Tetragonal ZrTiMn2Co2Ga2 from first principles

ZrTiMn2Co2Ga2 was modelled from TiMnCoGa (F-43m) by making a 1 + 1 superlattice of Ti and Zr (001) planes.

How was it computed?
Structure relaxed by PBEsol in the program GPAW. Also run on that structure: r2SCAN (VASP). Relaxed separately: the machine-learned potential MACE-MPA-0.

Computing times, on virtual CPUs of a shared Intel Xeon server
Method | k-points | One run
PBEsol (GPAW) | 9×9×6 | 2.2 min on 8 CPUs
r2SCAN (VASP) | 9×9×6 | not given
mBEEF (VASP) | 9×9×6 | not given
MACE-MPA-0 | n/a | under 1 s on 1 CPU
PBEsol+DMFT (w2dynamics) | 8×8×6 | not given
One run is the wall time to compute the 8-atom cell from scratch, at fixed geometry with those k-points, plus any analysis of its bands, orbitals and charges, which differs between methods. DMFT's k-points and times are for primitive cells, which can have fewer atoms, and one run covers its bands and all the iterations of its loop.

The formation energy's elemental references include antiferromagnetic fcc Mn. Bulk ZrTiMn2Co2Ga2 (1 + 1 superlattice) was computed with parallel spins. At its relaxed geometry under PBEsol, one antiparallel start ends about 30 meV per magnetic atom higher, and no other order was tried.

What does the calculation predict?
Property | PBEsol | MACE-MPA-0 | r2SCAN
Formation energy (eV/atom) | −0.312 | −0.317 | n/a
Spin moment per atom (μB) | 0.24 | n/a | 1.10
Volume per atom (Å³) | 12.89 | 13.62 | n/a
Bulk modulus (GPa) | n/a | 139 | n/a

It has no band gap in PBEsol, and the states at the Fermi level are mainly Mn d. Dynamical mean-field theory (PBEsol+DMFT in w2dynamics; U = 7.3 eV and J = 0.88 eV on Co d; U = 6 eV and J = 0.76 eV on Mn d; U = 3.7 eV and J = 0.57 eV on Ti d) describes the paramagnet at 600 K. Such results depend on U and J. The paramagnet is a metal whose quasiparticles are damped, so its mass enhancement is rough. It has a mass enhancement of 2.2 and unscreened d moments of up to 1.5 μB.

What is known of its stability?
At 0 K, MACE-MPA-0 finds no imaginary vibration in a supercell of 64 atoms.

Where are the atoms?
{"space_group": "P-4m2 (No. 115)", "abc_angstrom": [4.174, 4.174, 5.92], "angles": [90, 90, 90], "sites": [["Zr", "1a", 0, 0, 0], ["Ti", "1c", 0.5, 0.5, 0.5], ["Mn", "2g", 0.5, 0, 0.2623], ["Co", "2g", 0, 0.5, 0.2603], ["Ga", "1b", 0.5, 0.5, 0], ["Ga", "1d", 0, 0, 0.5]]}